Relaxed structures: GaO

The outermost plane of Ga on both faces of a (110) film of GaO was replaced by Al or In. The film has 12 atoms in its cell. They relaxed, at the in-plane lattice that an earlier step gave it.

A (110) film of GaO, about 9 Å thick, relaxed in PBEsol:
12
Lattice="4.8937 0 0 -2.4468 4.347 0 0 0 20.7891" pbc="T T F"
Ga 0.031 1.785 6.613
O 3.113 1.882 6.721
O 0.739 1.42 8.309
Ga 2.507 2.14 8.471
Ga 0.002 0.04 9.395
O 3.18 0.81 9.66
O 0.734 0.257 11.129
Ga 2.448 1.026 11.394
Ga 2.507 3.273 12.318
O 0.739 3.993 12.48
O -1.78 3.532 14.068
Ga 0.031 3.628 14.176

A (110) film of GaO, about 9 Å thick, relaxed in r2SCAN:
12
Lattice="4.8937 0 0 -2.4468 4.347 0 0 0 20.7891" pbc="T T F"
Ga 0.028 1.752 6.614
O 3.126 1.839 6.751
O 0.742 1.405 8.301
Ga 2.5 2.135 8.481
Ga -0.008 0.039 9.39
O 3.185 0.82 9.674
O 0.738 0.247 11.115
Ga 2.439 1.027 11.399
Ga 2.5 3.278 12.309
O 0.742 4.009 12.488
O -1.768 3.574 14.038
Ga 0.028 3.661 14.176

A (110) film of GaO, about 9 Å thick, with Al for the outermost Ga, relaxed in PBEsol:
12
Lattice="4.8937 0 0 -2.4468 4.347 0 0 0 20.5242" pbc="T T F"
Al 0.001 1.695 6.551
O 3.19 1.837 6.641
O 0.743 1.329 8.099
Ga 2.492 2.11 8.337
Ga 4.869 0.001 9.263
O 3.172 0.798 9.544
O 0.725 0.268 10.98
Ga 2.422 1.065 11.262
Ga 2.492 3.303 12.187
O 0.743 4.085 12.425
O -1.704 3.576 13.883
Al 0.001 3.718 13.973

A (110) film of GaO, about 9 Å thick, with Al for the outermost Ga, relaxed in r2SCAN:
12
Lattice="4.8937 0 0 -2.4468 4.347 0 0 0 20.5242" pbc="T T F"
Al -0.004 1.652 6.544
O 3.203 1.802 6.677
O 0.747 1.314 8.087
Ga 2.482 2.105 8.346
Ga 4.859 0.004 9.256
O 3.18 0.816 9.562
O 0.733 0.25 10.963
Ga 2.412 1.063 11.269
Ga 2.482 3.308 12.178
O 0.747 4.1 12.437
O -1.691 3.611 13.847
Al -0.004 3.761 13.98

A (110) film of GaO, about 9 Å thick, with In for the outermost Ga, relaxed in PBEsol:
12
Lattice="4.8937 0 0 -2.4468 4.347 0 0 0 20.5242" pbc="T T F"
In 0.16 1.838 6.24
O 2.953 1.966 6.524
O 0.725 1.537 8.263
Ga 2.511 2.178 8.335
Ga 0.035 0.112 9.261
O 3.188 0.835 9.509
O 0.741 0.231 11.015
Ga 2.482 0.954 11.263
Ga 2.511 3.235 12.189
O 0.725 3.876 12.261
O -1.941 3.448 14
In 0.16 3.575 14.284

A (110) film of GaO, about 9 Å thick, with In for the outermost Ga, relaxed in r2SCAN:
12
Lattice="4.8937 0 0 -2.4468 4.347 0 0 0 20.5242" pbc="T T F"
In 0.157 1.792 6.233
O 2.969 1.923 6.55
O 0.728 1.511 8.249
Ga 2.503 2.169 8.344
Ga 0.024 0.107 9.258
O 3.191 0.842 9.523
O 0.744 0.224 11.001
Ga 2.471 0.96 11.266
Ga 2.503 3.244 12.18
O 0.728 3.902 12.275
O -1.925 3.49 13.974
In 0.157 3.621 14.291
